Relaxed structures: LiScF4

Shear strain was applied to LiScF4 between [0001] and [1-100]. The strain is the decrease of the right angle between them, in hundredths of a radian. Indices refer to the conventional cell of the ordered crystal (R-3m). On the cubic axes of the simpler crystal in which Li and Sc aren't told apart, [0001] is of the type <111> and [1-100] is of the type <211>. Only the atoms relaxed in the strained cells.

LiScF4 (R-3m), relaxed in PBE (Quantum ESPRESSO):
{"group": "R-3m", "cell": {"a": 3.716, "c": 17.226}, "sites": [["F", "6c", 0, 0, 0.1156], ["F", "6c", 0, 0, 0.3634], ["Li", "3b", 0, 0, 0.5], ["Sc", "3a", 0, 0, 0]]}

LiScF4 (started in R-3m), relaxed in PBEsol (GPAW):
{"group": "C2/m", "cell": {"a": 6.337, "b": 3.663, "c": 6.07, "beta": 110.45}, "sites": [["F", "4i", 0.1163, 0, 0.3484], ["F", "4i", 0.1363, 0.5, 0.9091], ["Li", "2d", 0, 0.5, 0.5], ["Sc", "2a", 0, 0, 0]]}

LiScF4 (started in R-3m), relaxed in vdW-DF2 (SIESTA):
{"group": "C2/m", "cell": {"a": 6.526, "b": 3.773, "c": 6.12, "beta": 110.91}, "sites": [["F", "4i", 0.1178, 0, 0.3526], ["F", "4i", 0.1355, 0.5, 0.9068], ["Li", "2d", 0, 0.5, 0.5], ["Sc", "2a", 0, 0, 0]]}

LiScF4 (R-3m), +1.5% shear strain between [0001] and [1-100], relaxed in PBE (Quantum ESPRESSO):
{"group": "P-1", "cell": {"a": 3.716, "b": 3.716, "c": 6.1, "alpha": 90.01, "beta": 107.0, "gamma": 120.0}, "sites": [["F", "2i", 0.2263, 0.1132, 0.3469], ["F", "2i", 0.275, 0.6375, 0.9099], ["Li", "1g", 0, 0.5, 0.5], ["Sc", "1a", 0, 0, 0]]}

LiScF4 (R-3m), +1.5% shear strain between [0001] and [1-100], relaxed in PBEsol (GPAW):
{"group": "P-1", "cell": {"a": 3.66, "b": 3.66, "c": 6.038, "alpha": 106.89, "beta": 90.05, "gamma": 119.95}, "sites": [["F", "2i", 0.114, 0.2277, 0.3483], ["F", "2i", 0.3628, 0.7254, 0.0909], ["Li", "1f", 0.5, 0, 0.5], ["Sc", "1a", 0, 0, 0]]}

LiScF4 (R-3m), +1.5% shear strain between [0001] and [1-100], relaxed in vdW-DF2 (SIESTA):
{"group": "P-1", "cell": {"a": 3.77, "b": 3.77, "c": 6.089, "alpha": 107.28, "beta": 90.02, "gamma": 120.0}, "sites": [["F", "2i", 0.1154, 0.2306, 0.3525], ["F", "2i", 0.3636, 0.7271, 0.0931], ["Li", "1f", 0.5, 0, 0.5], ["Sc", "1a", 0, 0, 0]]}

LiScF4 (R-3m), +3% shear strain between [0001] and [1-100], relaxed in PBE (Quantum ESPRESSO):
{"group": "P-1", "cell": {"a": 3.716, "b": 3.717, "c": 6.07, "alpha": 106.36, "beta": 90.01, "gamma": 120.0}, "sites": [["F", "2i", 0.1109, 0.2218, 0.3469], ["F", "2i", 0.3616, 0.7233, 0.0901], ["Li", "1f", 0.5, 0, 0.5], ["Sc", "1a", 0, 0, 0]]}

LiScF4 (R-3m), +3% shear strain between [0001] and [1-100], relaxed in PBEsol (GPAW):
{"group": "P-1", "cell": {"a": 3.66, "b": 3.661, "c": 6.008, "alpha": 106.24, "beta": 90.05, "gamma": 119.95}, "sites": [["F", "2i", 0.112, 0.2236, 0.3483], ["F", "2i", 0.3619, 0.7237, 0.0909], ["Li", "1f", 0.5, 0, 0.5], ["Sc", "1a", 0, 0, 0]]}

LiScF4 (R-3m), +3% shear strain between [0001] and [1-100], relaxed in vdW-DF2 (SIESTA):
{"group": "P-1", "cell": {"a": 3.77, "b": 3.77, "c": 6.059, "alpha": 106.64, "beta": 90.02, "gamma": 119.99}, "sites": [["F", "2i", 0.1138, 0.2277, 0.3524], ["F", "2i", 0.3628, 0.7257, 0.0932], ["Li", "1f", 0.5, 0, 0.5], ["Sc", "1a", 0, 0, 0]]}

LiScF4 (R-3m), +4.5% shear strain between [0001] and [1-100], relaxed in PBE (Quantum ESPRESSO):
{"group": "P-1", "cell": {"a": 3.716, "b": 3.717, "c": 6.04, "alpha": 105.71, "beta": 90.01, "gamma": 119.99}, "sites": [["F", "2i", 0.1089, 0.2177, 0.3468], ["F", "2i", 0.3608, 0.7216, 0.0901], ["Li", "1f", 0.5, 0, 0.5], ["Sc", "1a", 0, 0, 0]]}

LiScF4 (R-3m), +4.5% shear strain between [0001] and [1-100], relaxed in PBEsol (GPAW):
{"group": "P-1", "cell": {"a": 3.66, "b": 3.661, "c": 5.979, "alpha": 105.59, "beta": 90.05, "gamma": 119.95}, "sites": [["F", "2i", 0.1101, 0.2197, 0.3482], ["F", "2i", 0.361, 0.722, 0.0908], ["Li", "1f", 0.5, 0, 0.5], ["Sc", "1a", 0, 0, 0]]}

LiScF4 (R-3m), +4.5% shear strain between [0001] and [1-100], relaxed in vdW-DF2 (SIESTA):
{"group": "P-1", "cell": {"a": 3.77, "b": 3.771, "c": 6.029, "alpha": 105.99, "beta": 90.02, "gamma": 119.99}, "sites": [["F", "2i", 0.1123, 0.2247, 0.3523], ["F", "2i", 0.3621, 0.7242, 0.0932], ["Li", "1f", 0.5, 0, 0.5], ["Sc", "1a", 0, 0, 0]]}
